Relaxed structures: Sr4Pt3P

In Sr4Pt3P, every Pt atom was replaced by Ni or Rh. Each began in the structure of Sr4Pt3P, and the atoms and the lattice relaxed within its symmetry.

Sr4Pt3P (Pmm2), relaxed in PBEsol (our DFT code):
{"group": "Pmm2", "cell": {"a": 4.371, "b": 4.379, "c": 10.866}, "sites": [["P", "1d", 0.5, 0.5, 0.9005], ["Pt", "1a", 0, 0, 0.2806], ["Pt", "1b", 0, 0.5, 0.8142], ["Pt", "1c", 0.5, 0, 0.4283], ["Sr", "1a", 0, 0, 0.0009], ["Sr", "1b", 0, 0.5, 0.4956], ["Sr", "1c", 0.5, 0, 0.712], ["Sr", "1d", 0.5, 0.5, 0.2169]]}

Sr4Pt3P (Pmm2), relaxed in LDA (GPAW):
{"group": "Pmm2", "cell": {"a": 4.328, "b": 4.333, "c": 10.725}, "sites": [["P", "1d", 0.5, 0.5, 0.9027], ["Pt", "1a", 0, 0, 0.2807], ["Pt", "1b", 0, 0.5, 0.8124], ["Pt", "1c", 0.5, 0, 0.4282], ["Sr", "1a", 0, 0, 0.0009], ["Sr", "1b", 0, 0.5, 0.4966], ["Sr", "1c", 0.5, 0, 0.7116], ["Sr", "1d", 0.5, 0.5, 0.2159]]}

Sr4Pt3P (Pmm2), relaxed in rMS-RPBEl (VASP):
{"group": "Pmm2", "cell": {"a": 4.434, "b": 4.516, "c": 11.086}, "sites": [["P", "1d", 0.5, 0.5, 0.8974], ["Pt", "1a", 0, 0, 0.2851], ["Pt", "1b", 0, 0.5, 0.8172], ["Pt", "1c", 0.5, 0, 0.4233], ["Sr", "1a", 0, 0, 0.0016], ["Sr", "1b", 0, 0.5, 0.4944], ["Sr", "1c", 0.5, 0, 0.7119], ["Sr", "1d", 0.5, 0.5, 0.2182]]}

Sr4Pt3P (Pmm2), relaxed in r2SCAN+rVV10 (our DFT code):
{"group": "Pmm2", "cell": {"a": 4.392, "b": 4.393, "c": 10.924}, "sites": [["P", "1d", 0.5, 0.5, 0.9016], ["Pt", "1a", 0, 0, 0.279], ["Pt", "1b", 0, 0.5, 0.814], ["Pt", "1c", 0.5, 0, 0.4295], ["Sr", "1a", 0, 0, 0.0004], ["Sr", "1b", 0, 0.5, 0.4959], ["Sr", "1c", 0.5, 0, 0.7121], ["Sr", "1d", 0.5, 0.5, 0.2165]]}

Sr4Pt3P (Pmm2), relaxed in HSE06 (our DFT code):
{"group": "Pmm2", "cell": {"a": 4.411, "b": 4.427, "c": 11.091}, "sites": [["P", "1d", 0.5, 0.5, 0.8986], ["Pt", "1a", 0, 0, 0.2783], ["Pt", "1b", 0, 0.5, 0.8164], ["Pt", "1c", 0.5, 0, 0.4308], ["Sr", "1a", 0, 0, 0.0003], ["Sr", "1b", 0, 0.5, 0.4932], ["Sr", "1c", 0.5, 0, 0.713], ["Sr", "1d", 0.5, 0.5, 0.2185]]}

Sr4Ni3P (Pmm2), relaxed in PBEsol (our DFT code):
{"group": "Pmm2", "cell": {"a": 4.139, "b": 4.455, "c": 10.743}, "sites": [["Ni", "1a", 0, 0, 0.3066], ["Ni", "1b", 0, 0.5, 0.8265], ["Ni", "1c", 0.5, 0, 0.3961], ["P", "1d", 0.5, 0.5, 0.9023], ["Sr", "1a", 0, 0, 0.0013], ["Sr", "1b", 0, 0.5, 0.4913], ["Sr", "1c", 0.5, 0, 0.7127], ["Sr", "1d", 0.5, 0.5, 0.2123]]}

Sr4Ni3P (Pmm2), relaxed in r2SCAN+rVV10 (our DFT code):
{"group": "Pmm2", "cell": {"a": 4.163, "b": 4.513, "c": 10.77}, "sites": [["Ni", "1a", 0, 0, 0.3073], ["Ni", "1b", 0, 0.5, 0.8283], ["Ni", "1c", 0.5, 0, 0.3932], ["P", "1d", 0.5, 0.5, 0.9031], ["Sr", "1a", 0, 0, 0.0022], ["Sr", "1b", 0, 0.5, 0.4911], ["Sr", "1c", 0.5, 0, 0.7123], ["Sr", "1d", 0.5, 0.5, 0.2114]]}

Sr4Rh3P (Pmm2), relaxed in PBEsol (our DFT code):
{"group": "Pmm2", "cell": {"a": 4.437, "b": 4.612, "c": 10.206}, "sites": [["P", "1d", 0.5, 0.5, 0.8941], ["Rh", "1a", 0, 0, 0.3121], ["Rh", "1b", 0, 0.5, 0.8217], ["Rh", "1c", 0.5, 0, 0.3989], ["Sr", "1a", 0, 0, 0.9997], ["Sr", "1b", 0, 0.5, 0.504], ["Sr", "1c", 0.5, 0, 0.7067], ["Sr", "1d", 0.5, 0.5, 0.2119]]}

Sr4Rh3P (Pmm2), relaxed in LDA (GPAW):
{"group": "Pmm2", "cell": {"a": 4.38, "b": 4.557, "c": 10.105}, "sites": [["P", "1d", 0.5, 0.5, 0.8963], ["Rh", "1a", 0, 0, 0.3098], ["Rh", "1b", 0, 0.5, 0.8185], ["Rh", "1c", 0.5, 0, 0.4014], ["Sr", "1a", 0, 0, 0.9994], ["Sr", "1b", 0, 0.5, 0.5045], ["Sr", "1c", 0.5, 0, 0.7068], ["Sr", "1d", 0.5, 0.5, 0.2122]]}

Sr4Rh3P (Pmm2), relaxed in rMS-RPBEl (VASP):
{"group": "Pmm2", "cell": {"a": 4.488, "b": 4.736, "c": 10.526}, "sites": [["P", "1d", 0.5, 0.5, 0.8923], ["Rh", "1a", 0, 0, 0.3142], ["Rh", "1b", 0, 0.5, 0.8247], ["Rh", "1c", 0.5, 0, 0.3961], ["Sr", "1a", 0, 0, 0.9998], ["Sr", "1b", 0, 0.5, 0.5021], ["Sr", "1c", 0.5, 0, 0.7077], ["Sr", "1d", 0.5, 0.5, 0.2121]]}

Sr4Rh3P (Pmm2), relaxed in r2SCAN+rVV10 (our DFT code):
{"group": "Pmm2", "cell": {"a": 4.473, "b": 4.661, "c": 10.178}, "sites": [["P", "1d", 0.5, 0.5, 0.8939], ["Rh", "1a", 0, 0, 0.3136], ["Rh", "1b", 0, 0.5, 0.8223], ["Rh", "1c", 0.5, 0, 0.3972], ["Sr", "1a", 0, 0, 0.9991], ["Sr", "1b", 0, 0.5, 0.5056], ["Sr", "1c", 0.5, 0, 0.7061], ["Sr", "1d", 0.5, 0.5, 0.2113]]}

Sr4Rh3P (Pmm2), relaxed in HSE06 (our DFT code):
{"group": "Pmm2", "cell": {"a": 4.51, "b": 4.715, "c": 10.178}, "sites": [["P", "1d", 0.5, 0.5, 0.8892], ["Rh", "1a", 0, 0, 0.317], ["Rh", "1b", 0, 0.5, 0.8265], ["Rh", "1c", 0.5, 0, 0.3944], ["Sr", "1a", 0, 0, 0.9999], ["Sr", "1b", 0, 0.5, 0.5058], ["Sr", "1c", 0.5, 0, 0.7057], ["Sr", "1d", 0.5, 0.5, 0.2106]]}

Sr4Ni3P (Pmm2), held on the lattice of Sr4Pt3P, relaxed in r2SCAN (our DFT code):
{"group": "Pmm2", "cell": {"a": 4.41, "b": 4.423, "c": 11.001}, "sites": [["Ni", "1a", 0, 0, 0.308], ["Ni", "1b", 0, 0.5, 0.8341], ["Ni", "1c", 0.5, 0, 0.3849], ["P", "1d", 0.5, 0.5, 0.9073], ["Sr", "1a", 0, 0, 0.0016], ["Sr", "1b", 0, 0.5, 0.4852], ["Sr", "1c", 0.5, 0, 0.7173], ["Sr", "1d", 0.5, 0.5, 0.2106]]}

Sr4Ni3P (Pmm2), held on the lattice of Sr4Pt3P, relaxed in PBEsol (our DFT code):
{"group": "Pmm2", "cell": {"a": 4.371, "b": 4.379, "c": 10.867}, "sites": [["Ni", "1a", 0, 0, 0.3084], ["Ni", "1b", 0, 0.5, 0.8315], ["Ni", "1c", 0.5, 0, 0.3891], ["P", "1d", 0.5, 0.5, 0.905], ["Sr", "1a", 0, 0, 0.0011], ["Sr", "1b", 0, 0.5, 0.4869], ["Sr", "1c", 0.5, 0, 0.7154], ["Sr", "1d", 0.5, 0.5, 0.2116]]}

Sr4Ni3P (Pmm2), held on the lattice of Sr4Pt3P, relaxed in r2SCAN+rVV10 (our DFT code):
{"group": "Pmm2", "cell": {"a": 4.391, "b": 4.394, "c": 10.925}, "sites": [["Ni", "1a", 0, 0, 0.3083], ["Ni", "1b", 0, 0.5, 0.8322], ["Ni", "1c", 0.5, 0, 0.3866], ["P", "1d", 0.5, 0.5, 0.9072], ["Sr", "1a", 0, 0, 0.0016], ["Sr", "1b", 0, 0.5, 0.4867], ["Sr", "1c", 0.5, 0, 0.7159], ["Sr", "1d", 0.5, 0.5, 0.2105]]}
